Monoclinic LiLu2TaO6 from first principles

This crystal was derived from LiLa2TaO6 (P21/c) by replacing La by Lu.

Method
Structure relaxed by r2SCAN in our DFT code. Also run on that structure: the hybrid HSE06 (VASP). Relaxed separately: PBEsol (our DFT code).

Computing times, on virtual CPUs of a shared AMD EPYC server
Method | k-points | One run
r2SCAN (our DFT code) | 5×4×3 | 80 s on 1 CPU
PBEsol (our DFT code) | 5×4×3 | 49 s on 1 CPU
mBJ (VASP) | 5×4×3 | not given
DD-r2SCANH (our DFT code) | 3×2×2 | 56 s on 2 CPUs
HSE06 (VASP) | 3×2×2 | not given
HSE06+BSE (VASP) | 5×4×3 | not given
One run is the wall time to compute the 20-atom cell from scratch, at fixed geometry with those k-points, plus any analysis of its bands, orbitals and charges, which differs between methods. One run of DD-r2SCANH (our DFT code) leaves out the run for its permittivity. The time of a method with +BSE in its name includes its semilocal bands and screening, but not the run whose gap it borrows.

A static permittivity above about 25 can be sensitive to the pseudopotential for Ta. Programs then differ by 10 to 40%, and two that agree can share an error.

Structure
data_LiLu2TaO6
_symmetry_space_group_name_H-M 'P21/c'
_symmetry_Int_Tables_number 14
_cell_length_a 5.251
_cell_length_b 5.516
_cell_length_c 9.363
_cell_angle_alpha 90
_cell_angle_beta 121.14
_cell_angle_gamma 90
loop_
_atom_site_label
_atom_site_fract_x
_atom_site_fract_y
_atom_site_fract_z
Li1 0 0 0
O1 0.8573 0.3055 0.0591
O2 0.2281 0.2872 0.4111
O3 0.577 0.4269 0.2262
Lu1 0.2038 0.5668 0.2392
Ta1 0.5 0 0.5

Properties
Band gap (eV): r2SCAN gives 4.70, HSE06 gives 5.85, PBEsol gives 4.15
Formation energy (eV/atom): r2SCAN gives −3.389, PBEsol gives −3.172
Volume per atom (Å³): r2SCAN gives 11.61, PBEsol gives 11.48
Mean static permittivity: r2SCAN gives 33.7, PBEsol gives 34.0
Bulk modulus (GPa): PBEsol gives 102
Harmonic-mean electron mass (m_e): r2SCAN gives 1.330, PBEsol gives 1.246

In r2SCAN the gap is nearly direct; the valence edge is mainly O p; the conduction edge is mainly Ta d.

Stability
At 0 K, r2SCAN finds no imaginary vibration at the zone centre.